Relaxed structures: KCdCl3

In KCdCl3, one Cd atom in 6 was replaced by Zn or Ga. All runs used one cell of 30 atoms, in which the atoms and the lattice relaxed.

KCdCl3 (Imma), relaxed in PBEsol:
{"group": "Imma", "cell": {"a": 7.199, "b": 10.054, "c": 7.272}, "sites": [["Cd", "4b", 0, 0, 0.5], ["Cl", "4e", 0, 0.25, 0.4066], ["Cl", "8g", 0.25, 0.0514, 0.75], ["K", "4e", 0, 0.25, 0.9841]]}

KCdCl3 (Imma), relaxed in HISS+SOC:
{"group": "Imma", "cell": {"a": 7.27, "b": 10.139, "c": 7.303}, "sites": [["Cd", "4a", 0, 0, 0], ["Cl", "4e", 0, 0.25, 0.0921], ["Cl", "8g", 0.25, 0.05, 0.75], ["K", "4e", 0, 0.25, 0.5164]]}

Zn substituting for Cd in KCdCl3 (Imma), 1 in 6, relaxed in PBEsol:
30
Lattice="-0.0368 7.2237 -0.1518 8.2631 -0.1629 5.7945 2.0794 -3.3763 -11.6657" pbc="T T T"
Cd 2.989 1.984 -8.737
Cl 1.754 4.097 -7.908
Cl 5.285 2.54 -7.686
Cl 7.594 -0.195 -7.53
K 4.933 -1.647 -6.973
Cl 2.549 0.365 -6.898
Cd 7.229 1.901 -5.965
K 9.58 -1.877 -4.763
Cl 3.084 5.065 -4.596
Cl 5.607 0.468 -4.525
Cl 6.644 4.029 -4.533
Cl 9.162 1.166 -4.3
K 2.897 2.069 -4.118
Cd 5.225 -1.554 -2.897
K 1.254 5.427 -1.971
K 7.029 2.181 -1.837
Cl 3.69 0.419 -1.665
Cl 7.321 -0.892 -1.583
Cl 0.849 2.477 -1.471
Cl 4.374 3.941 -1.454
Cd 9.212 -1.744 -0.081
Zn 3.245 1.147 0.446
Cl 1.82 6.566 0.83
Cl 7.83 3.585 0.992
Cl 5.38 0.82 1.25
K 4.966 4.927 1.482
Cl 2.418 2.851 1.633
Cl 8.769 -0.003 1.702
Cd 7.189 1.671 2.897
Cl 6.735 6.723 4.334

Zn substituting for Cd in KCdCl3 (Imma), 1 in 6, relaxed in HISS+SOC:
30
Lattice="-0.0313 7.2756 -0.1334 8.3472 -0.1415 5.8468 2.0939 -3.431 -11.7755" pbc="T T T"
Cd 3.009 1.988 -8.809
Cl 1.757 4.076 -7.935
Cl 5.313 2.53 -7.719
Cl 7.693 -0.198 -7.596
K 5.002 -1.669 -7.049
Cl 2.566 0.325 -6.996
Cd 7.304 1.898 -6.017
K 9.666 -1.89 -4.796
Cl 5.682 0.435 -4.572
Cl 6.707 4.022 -4.55
Cl 3.116 5.083 -4.617
Cl 9.269 1.186 -4.352
K 2.938 2.047 -4.168
Cd 5.292 -1.586 -2.941
K 1.274 5.475 -1.94
K 7.096 2.171 -1.814
Cl 3.742 0.423 -1.668
Cl 7.386 -0.926 -1.585
Cl 0.842 2.492 -1.498
Cl 4.453 3.985 -1.451
Cd 9.309 -1.75 -0.078
Zn 3.273 1.186 0.427
Cl 1.842 6.663 0.878
Cl 7.903 3.63 1.015
Cl 5.396 0.86 1.303
K 5.017 4.993 1.509
Cl 2.451 2.895 1.623
Cl 8.843 0.005 1.704
Cd 7.27 1.694 2.917
Cl 6.79 6.807 4.4

Zn substituting for Cd in KCdCl3 (Imma), 1 in 6, relaxed in HSE06:
30
Lattice="-0.0986 7.375 -0.1649 8.431 -0.2441 5.9176 2.12 -3.4477 -11.8658" pbc="T T T"
Cd 2.948 2.147 -8.81
Cl 1.76 4.288 -8.083
Cl 5.351 2.6 -7.752
Cl 7.722 -0.222 -7.662
K 5.005 -1.676 -7.058
Cl 2.588 0.41 -7.073
Cd 7.327 1.933 -6.076
K 9.698 -1.823 -4.814
Cl 3.033 5.183 -4.703
Cl 5.706 0.451 -4.581
Cl 6.697 4.099 -4.627
Cl 9.269 1.243 -4.343
K 2.996 2.141 -4.095
Cd 5.361 -1.601 -2.963
K 1.162 5.595 -2.071
K 7.144 2.189 -1.891
Cl 7.507 -0.944 -1.641
Cl 3.753 0.357 -1.639
Cl 0.772 2.626 -1.572
Cl 4.47 4 -1.575
Cd 9.356 -1.809 -0.042
Zn 3.372 0.866 0.555
Cl 1.993 6.321 0.865
Cl 7.87 3.655 0.954
Cl 5.53 0.618 1.35
K 4.9 4.816 1.489
Cl 2.446 2.569 1.648
Cl 8.965 0.001 1.719
Cd 7.293 1.621 2.972
Cl 6.862 6.864 4.502

Ga substituting for Cd in KCdCl3 (Imma), 1 in 6, relaxed in PBEsol:
{"group": "C2/m", "cell": {"a": 12.387, "b": 21.57, "c": 7.233, "beta": 125.64}, "sites": [["Cd", "2c", 0, 0, 0.5], ["Cd", "4g", 0, 0.1674, 0], ["Cd", "4h", 0, 0.3336, 0.5], ["Cl", "4i", 0.2435, 0.5, 0.3205], ["Cl", "8j", 0.038, 0.4199, 0.794], ["Cl", "8j", 0.0496, 0.0831, 0.8005], ["Cl", "8j", 0.0531, 0.2512, 0.8042], ["Cl", "8j", 0.2498, 0.1634, 0.3405], ["Ga", "2b", 0, 0.5, 0], ["K", "4i", 0.2474, 0.5, 0.7574], ["K", "8j", 0.2482, 0.3364, 0.2312]]}

Ga substituting for Cd in KCdCl3 (Imma), 1 in 6, relaxed in HSE06:
{"group": "C2/m", "cell": {"a": 12.557, "b": 21.884, "c": 7.304, "beta": 125.53}, "sites": [["Cd", "2d", 0, 0.5, 0.5], ["Cd", "4g", 0, 0.3327, 0], ["Cd", "4h", 0, 0.1664, 0.5], ["Cl", "4i", 0.2443, 0, 0.3212], ["Cl", "8j", 0.0368, 0.08, 0.7921], ["Cl", "8j", 0.049, 0.4169, 0.7993], ["Cl", "8j", 0.0515, 0.2488, 0.8024], ["Cl", "8j", 0.2492, 0.3356, 0.3386], ["Ga", "2a", 0, 0, 0], ["K", "4i", 0.2468, 0, 0.7578], ["K", "8j", 0.2479, 0.1639, 0.231]]}
